Relaxed structures: Si3C2Ge

In Si3C2Ge, every Si atom was replaced by Sn or Pb. Each began in the structure of Si3C2Ge, and the atoms and the lattice relaxed within its symmetry.

Si3C2Ge (Cm), relaxed in rSCAN (VASP):
{"group": "Cm", "cell": {"a": 14.505, "b": 3.266, "c": 6.826, "beta": 102.68}, "sites": [["C", "2a", 0.0028, 0, 0.524], ["C", "2a", 0.1596, 0.5, 0.3573], ["C", "2a", 0.1721, 0.5, 0.8096], ["C", "2a", 0.3273, 0, 0.6421], ["Ge", "2a", 0.0025, 0, 0.9918], ["Ge", "2a", 0.3245, 0, 0.1634], ["Si", "2a", 0.08, 0.5, 0.5543], ["Si", "2a", 0.1143, 0.5, 0.0509], ["Si", "2a", 0.233, 0, 0.3976], ["Si", "2a", 0.2464, 0, 0.8278], ["Si", "2a", 0.4038, 0.5, 0.6731], ["Si", "2a", 0.4338, 0.5, 0.2581]]}

Si3C2Ge (Cm), relaxed in PBE+D3 (CP2K):
{"group": "Cm", "cell": {"a": 14.576, "b": 3.146, "c": 7.047, "beta": 102.8}, "sites": [["C", "2a", 0.0003, 0, 0.5229], ["C", "2a", 0.1576, 0.5, 0.368], ["C", "2a", 0.1702, 0.5, 0.7985], ["C", "2a", 0.3281, 0, 0.6424], ["Ge", "2a", 0.0024, 0, 0.9905], ["Ge", "2a", 0.3147, 0, 0.1588], ["Si", "2a", 0.0793, 0.5, 0.5544], ["Si", "2a", 0.129, 0.5, 0.0577], ["Si", "2a", 0.2319, 0, 0.408], ["Si", "2a", 0.2455, 0, 0.8178], ["Si", "2a", 0.4043, 0.5, 0.671], ["Si", "2a", 0.4368, 0.5, 0.2601]]}

Sn3C2Ge (Cm), relaxed in rSCAN (VASP):
{"group": "Cm", "cell": {"a": 16.574, "b": 3.758, "c": 7.756, "beta": 102.83}, "sites": [["C", "2a", 0.0016, 0, 0.5182], ["C", "2a", 0.1598, 0.5, 0.3541], ["C", "2a", 0.1717, 0.5, 0.8138], ["C", "2a", 0.3287, 0, 0.6473], ["Ge", "2a", 0.0042, 0, 0.9899], ["Ge", "2a", 0.3252, 0, 0.1667], ["Sn", "2a", 0.0792, 0.5, 0.5533], ["Sn", "2a", 0.1105, 0.5, 0.0505], ["Sn", "2a", 0.2351, 0, 0.396], ["Sn", "2a", 0.2474, 0, 0.8375], ["Sn", "2a", 0.4056, 0.5, 0.678], ["Sn", "2a", 0.431, 0.5, 0.2448]]}

Sn3C2Ge (Cm), relaxed in PBE+D3 (CP2K):
{"group": "Cm", "cell": {"a": 16.746, "b": 3.78, "c": 7.858, "beta": 102.83}, "sites": [["C", "2a", 0.0015, 0, 0.5189], ["C", "2a", 0.1598, 0.5, 0.3554], ["C", "2a", 0.1717, 0.5, 0.8123], ["C", "2a", 0.3288, 0, 0.6467], ["Ge", "2a", 0.0037, 0, 0.9909], ["Ge", "2a", 0.3245, 0, 0.1657], ["Sn", "2a", 0.0793, 0.5, 0.5532], ["Sn", "2a", 0.1112, 0.5, 0.0502], ["Sn", "2a", 0.2352, 0, 0.3964], ["Sn", "2a", 0.2476, 0, 0.8359], ["Sn", "2a", 0.4057, 0.5, 0.6783], ["Sn", "2a", 0.431, 0.5, 0.2462]]}

Pb3C2Ge (Cm), relaxed in rSCAN (VASP):
{"group": "Cm", "cell": {"a": 17.438, "b": 3.936, "c": 8.098, "beta": 102.57}, "sites": [["C", "2a", 0.1726, 0.5, 0.3536], ["C", "2a", 0.3284, 0, 0.1822], ["C", "2a", 0.3397, 0, 0.6486], ["C", "2a", 0.4989, 0.5, 0.482], ["Ge", "2a", 0.1723, 0.5, 0.8328], ["Ge", "2a", 0.4966, 0.5, 0.0116], ["Pb", "2a", 0.068, 0, 0.7556], ["Pb", "2a", 0.0956, 0, 0.3218], ["Pb", "2a", 0.2521, 0.5, 0.1589], ["Pb", "2a", 0.2639, 0.5, 0.6076], ["Pb", "2a", 0.3914, 0, 0.9494], ["Pb", "2a", 0.4204, 0, 0.4459]]}

Pb3C2Ge (Cm), relaxed in PBE+D3 (CP2K):
{"group": "Cm", "cell": {"a": 17.562, "b": 3.934, "c": 8.14, "beta": 102.57}, "sites": [["C", "2a", 0.0011, 0, 0.5188], ["C", "2a", 0.1602, 0.5, 0.3519], ["C", "2a", 0.1717, 0.5, 0.8168], ["C", "2a", 0.3277, 0, 0.646], ["Ge", "2a", 0.0033, 0, 0.9893], ["Ge", "2a", 0.3269, 0, 0.1666], ["Pb", "2a", 0.0795, 0.5, 0.554], ["Pb", "2a", 0.1088, 0.5, 0.0496], ["Pb", "2a", 0.2361, 0, 0.3929], ["Pb", "2a", 0.2482, 0, 0.8397], ["Pb", "2a", 0.4048, 0.5, 0.679], ["Pb", "2a", 0.4318, 0.5, 0.2454]]}
